Relaxed structures: ThSnS3

Superlattices of ThSnS3 and ThPbS3 were built with (010) interfaces. Each has n planes of Sn and then n of Pb, and n was varied. Indices refer to the conventional cell of the ordered crystal (P21/m). Each stands free: its atoms and lattice relaxed, so the two kinds of layer share one in-plane lattice. The two pure crystals are given unstrained, in the same structure.

ThSnS3 (P21/m), relaxed in HSE06 (VASP):
{"group": "P2_1/m", "cell": {"a": 8.025, "b": 3.99, "c": 8.506, "beta": 112.83}, "sites": [["S", "2e", 0.1615, 0.75, 0.614], ["S", "2e", 0.1692, 0.75, 0.9903], ["S", "2e", 0.3113, 0.25, 0.3592], ["Sn", "2e", 0.44, 0.25, 0.6908], ["Th", "2e", 0.016, 0.75, 0.2414]]}

Th2SnPbS6 (Pm), 1 + 1 superlattice, relaxed in PBEsol (VASP):
{"group": "Pm", "cell": {"a": 7.895, "b": 3.964, "c": 8.451, "beta": 112.58}, "sites": [["Pb", "1b", 0.4552, 0.5, 0.709], ["S", "1a", 0.1584, 0, 0.6146], ["S", "1a", 0.1737, 0, 0.9922], ["S", "1a", 0.6922, 0, 0.6385], ["S", "1b", 0.3102, 0.5, 0.3557], ["S", "1b", 0.8261, 0.5, 0.0066], ["S", "1b", 0.8386, 0.5, 0.3841], ["Sn", "1a", 0.5464, 0, 0.3003], ["Th", "1a", 0.0143, 0, 0.2429], ["Th", "1b", 0.9851, 0.5, 0.7561]]}

Th2SnPbS6 (Pm), 1 + 1 superlattice, relaxed in r2SCAN (VASP):
{"group": "Pm", "cell": {"a": 8.078, "b": 4.012, "c": 8.574, "beta": 113.0}, "sites": [["Pb", "1b", 0.4486, 0.5, 0.7029], ["S", "1a", 0.1598, 0, 0.616], ["S", "1a", 0.1665, 0, 0.9892], ["S", "1a", 0.6918, 0, 0.6387], ["S", "1b", 0.3092, 0.5, 0.3551], ["S", "1b", 0.8303, 0.5, 0.0082], ["S", "1b", 0.8368, 0.5, 0.3833], ["Sn", "1a", 0.5566, 0, 0.3079], ["Th", "1a", 0.0171, 0, 0.2425], ["Th", "1b", 0.9831, 0.5, 0.7563]]}

Th2SnPbS6 (P-1), 2 + 2 superlattice, relaxed in PBEsol (VASP):
{"group": "P-1", "cell": {"a": 7.893, "b": 7.929, "c": 8.45, "alpha": 90.03, "beta": 112.55, "gamma": 90.0}, "sites": [["Pb", "2i", 0.4552, 0.6251, 0.7107], ["S", "2i", 0.1589, 0.8757, 0.6151], ["S", "2i", 0.1607, 0.3744, 0.6151], ["S", "2i", 0.1729, 0.8734, 0.9929], ["S", "2i", 0.1747, 0.3767, 0.9925], ["S", "2i", 0.3083, 0.6285, 0.3571], ["S", "2i", 0.3097, 0.1217, 0.36], ["Sn", "2i", 0.4538, 0.1266, 0.6979], ["Th", "2i", 0.0122, 0.8751, 0.2424], ["Th", "2i", 0.0168, 0.3749, 0.2444]]}

Th2SnPbS6 (P-1), 2 + 2 superlattice, relaxed in r2SCAN (VASP):
{"group": "P-1", "cell": {"a": 8.022, "b": 8.108, "c": 8.596, "alpha": 66.87, "beta": 90.0, "gamma": 89.97}, "sites": [["Pb", "2i", 0.3779, 0.5464, 0.704], ["S", "2i", 0.1215, 0.8372, 0.6162], ["S", "2i", 0.1255, 0.3086, 0.6411], ["S", "2i", 0.1256, 0.834, 0.9886], ["S", "2i", 0.3713, 0.159, 0.3843], ["S", "2i", 0.3753, 0.1688, 0.009], ["S", "2i", 0.3759, 0.6947, 0.3563], ["Sn", "2i", 0.125, 0.4278, 0.3134], ["Th", "2i", 0.1249, 0.9802, 0.2419], ["Th", "2i", 0.375, 0.017, 0.757]]}

ThPbS3 (P21/m), relaxed in PBEsol (VASP):
{"group": "P2_1/m", "cell": {"a": 7.962, "b": 3.973, "c": 8.497, "beta": 112.91}, "sites": [["Pb", "2e", 0.4564, 0.25, 0.7079], ["S", "2e", 0.1586, 0.75, 0.6172], ["S", "2e", 0.1715, 0.75, 0.9921], ["S", "2e", 0.305, 0.25, 0.3567], ["Th", "2e", 0.0164, 0.75, 0.2447]]}

ThPbS3 (P21/m), relaxed in r2SCAN (VASP):
{"group": "P2_1/m", "cell": {"a": 8.12, "b": 4.02, "c": 8.614, "beta": 113.31}, "sites": [["Pb", "2e", 0.4525, 0.25, 0.7036], ["S", "2e", 0.1609, 0.75, 0.619], ["S", "2e", 0.1674, 0.75, 0.9909], ["S", "2e", 0.3048, 0.25, 0.3567], ["Th", "2e", 0.0176, 0.75, 0.2448]]}
